Relaxed structures: RbLiO

In RbLiO, a fraction x of the Rb atoms was replaced by Na. Every composition used one cell of 12 atoms with 4 of these sites, and the atoms and the lattice relaxed.

RbLiO (Pnma), relaxed in PBE (CP2K):
{"group": "Pnma", "cell": {"a": 6.612, "b": 3.548, "c": 9.109}, "sites": [["Li", "4c", 0.1023, 0.25, 0.5031], ["O", "4c", 0.1879, 0.75, 0.5451], ["Rb", "4c", 0.0059, 0.75, 0.1776]]}

NaLiO (Pnma), relaxed in PBEsol (VASP):
{"group": "Pnma", "cell": {"a": 5.726, "b": 3.348, "c": 6.211}, "sites": [["Li", "4c", 0.1384, 0.25, 0.4336], ["Na", "4c", 0.0138, 0.25, 0.821], ["O", "4c", 0.2096, 0.75, 0.6003]]}
